Relaxed structures: TaNbO5

In TaNbO5, one Nb atom in 4 was replaced by Ti or W. All runs used one cell of 28 atoms, in which the atoms and the lattice relaxed.

Ti substituting for Nb in TaNbO5 (Pm), 1 in 4, relaxed in PBE (VASP):
28
Lattice="0 -7.7538 0 5.7544 -3.8769 -3.6888 2.144 3.8769 7.4231" pbc="T T T"
O 4.758 -9.684 -2.398
Ti 4.692 -7.754 -2.364
O 4.758 -5.823 -2.398
Nb 4.668 -3.877 -2.379
O 2.908 -7.754 -1.833
O 2.861 -3.877 -1.829
O 5.757 -7.754 -0.666
O 5.754 -3.877 -0.672
O 1.103 -3.877 0.686
O 1.107 0 0.676
Nb 5.742 -7.754 1.336
O 5.853 -5.814 1.282
O 5.853 -1.939 1.282
Nb 5.737 -3.877 1.383
O 3.944 -3.877 1.887
O 3.949 0 1.871
O 2.112 -5.816 2.395
Ta 2.05 -3.877 2.419
O 2.112 -1.938 2.395
Ta 2.075 0 2.418
O 6.794 -7.754 3.037
O 6.798 -3.877 3.04
O 2.204 -3.877 4.399
O 2.189 0 4.391
Ta 3.234 -3.877 6.101
O 3.141 -1.938 6.129
Ta 3.139 0 6.141
O 3.141 1.938 6.129
